Relaxed structures: Ni3Hg2Ga

A uniaxial stress strained Ni3Hg2Ga along [110]. Positive strain is tensile. Indices refer to the conventional cell of the ordered crystal (P4/mmm). The atoms and the rest of the lattice relaxed, so that the only stress is the imposed one.

Ni3Hg2Ga (P4/mmm), relaxed in PBE (VASP):
{"group": "P4/mmm", "cell": {"a": 2.986, "c": 9.892}, "sites": [["Ga", "1d", 0.5, 0.5, 0.5], ["Hg", "2h", 0.5, 0.5, 0.1775], ["Ni", "1a", 0, 0, 0], ["Ni", "2g", 0, 0, 0.3656]]}

Ni3Hg2Ga (P4/mmm), -0.75% uniaxial strain along [110], relaxed in PBE (VASP):
{"group": "Cmmm", "cell": {"a": 4.191, "b": 4.224, "c": 9.948}, "sites": [["Ga", "2c", 0, 0.5, 0.5], ["Hg", "4l", 0, 0.5, 0.1776], ["Ni", "2a", 0, 0, 0], ["Ni", "4k", 0, 0, 0.3657]]}

Ni3Hg2Ga (P4/mmm), +0.75% uniaxial strain along [110], relaxed in PBE (VASP):
{"group": "Cmmm", "cell": {"a": 4.222, "b": 4.254, "c": 9.838}, "sites": [["Ga", "2c", 0, 0.5, 0.5], ["Hg", "4l", 0, 0.5, 0.1773], ["Ni", "2a", 0, 0, 0], ["Ni", "4k", 0, 0, 0.3655]]}

Ni3Hg2Ga (P4/mmm), +1.5% uniaxial strain along [110], relaxed in PBE (VASP):
{"group": "Cmmm", "cell": {"a": 4.222, "b": 4.286, "c": 9.783}, "sites": [["Ga", "2c", 0, 0.5, 0.5], ["Hg", "4l", 0, 0.5, 0.1772], ["Ni", "2a", 0, 0, 0], ["Ni", "4k", 0, 0, 0.3654]]}

Ni3Hg2Ga (P4/mmm), +1.5% uniaxial strain along [110], other dimensions held, relaxed in PBE (VASP):
{"group": "Cmmm", "cell": {"a": 4.222, "b": 4.286, "c": 9.893}, "sites": [["Ga", "2c", 0, 0.5, 0.5], ["Hg", "4l", 0, 0.5, 0.1774], ["Ni", "2a", 0, 0, 0], ["Ni", "4k", 0, 0, 0.3661]]}
